HfZrVN2 (R3m)

HfZrVN2 was derived from HfZrNbN2 (R3m; itself made from Hf3N2 by substitution) by replacing Nb by V.

Structure relaxed by r2SCAN in our DFT code. Relaxed separately: the hybrid HSE06 (our DFT code).

Computing times, on virtual CPUs of a shared AMD EPYC server
Method | k-points | One run
r2SCAN (our DFT code) | 14×14×14 | 95 s on 1 CPU
MS0 (VASP) | 14×14×14 | not given
r2SCAN+SOC (our DFT code) | 14×14×14 | 2 min on 2 CPUs
HSE06 (our DFT code) | 11×11×11 | 40 s on 8 CPUs
HSEsol (our DFT code) | 11×11×11 | 52 s on 8 CPUs
One run is the wall time to compute the 5-atom cell from scratch, at fixed geometry with those k-points, plus any analysis of its bands, orbitals and charges, which differs between methods.

The plasma energy is the unscreened one, from the bands' slopes on the Fermi surface, which was sampled on a fine grid of its own, and not on the k-mesh. It is not the plasmon's energy, which is shifted by transitions between bands. Among metals that have been measured, Drude fits to optical data mostly come within 10% of such values for simple and noble metals. They are up to about 40% lower for transition metals and their compounds, and lower still for strongly correlated ones. The mean over directions is a root mean square, and can be far from the value in any one direction: here the values in the basal plane and along c differ by a factor of up to 1.6. Spin-orbit coupling can matter with Hf: in tests on metals with 5d elements, it lowered the plasma energy by 5% typically and 17% at most. The resistivity is only the part that phonons cause in a perfect, ordered crystal, by the Boltzmann equation with harmonic phonons and no thermal expansion. In tests, half of 74 compounds measured 1.1 to 2 times r2SCAN's value, or 1.2 to 2.1 times PBEsol's, in part from their defects. A quarter measured more, carbides often several times as much, and a few about a third less than was computed. Spin-orbit coupling is left out, and can matter with Hf: in tests with Ta, W, Re, Ir and Pt, leaving it out put the resistivity 4 to 36% low. The mean over directions is the inverse of the mean conductivity, and is near a polycrystal's value. HSE06 tends to make a metal's bands too wide and its moments too large, so a GGA is often nearer to measurement.

data_HfZrVN2
_symmetry_space_group_name_H-M 'R3m'
_symmetry_Int_Tables_number 160
_cell_length_a 3.136
_cell_length_b 3.136
_cell_length_c 22.242
_cell_angle_alpha 90
_cell_angle_beta 90
_cell_angle_gamma 120
loop_
_atom_site_label
_atom_site_fract_x
_atom_site_fract_y
_atom_site_fract_z
N1 0 0 0.6073
N2 0 0 0.3975
Zr1 0 0 0.0031
V1 0 0 0.7761
Hf1 0 0 0.216

At 0 K, r2SCAN finds no imaginary vibration in a supercell of 625 atoms.

Property | r2SCAN | HSE06
Formation energy (eV/atom) | −1.405 | −1.328
Volume per atom (Å³) | 12.63 | 12.46
Resistivity from phonons at 300 K (mean over directions), in μΩ cm | 38.6 | n/a
Drude plasma energy (mean over directions), in eV | 4.31 | n/a

It has no band gap in r2SCAN. It has none in HSE06 or HSEsol either.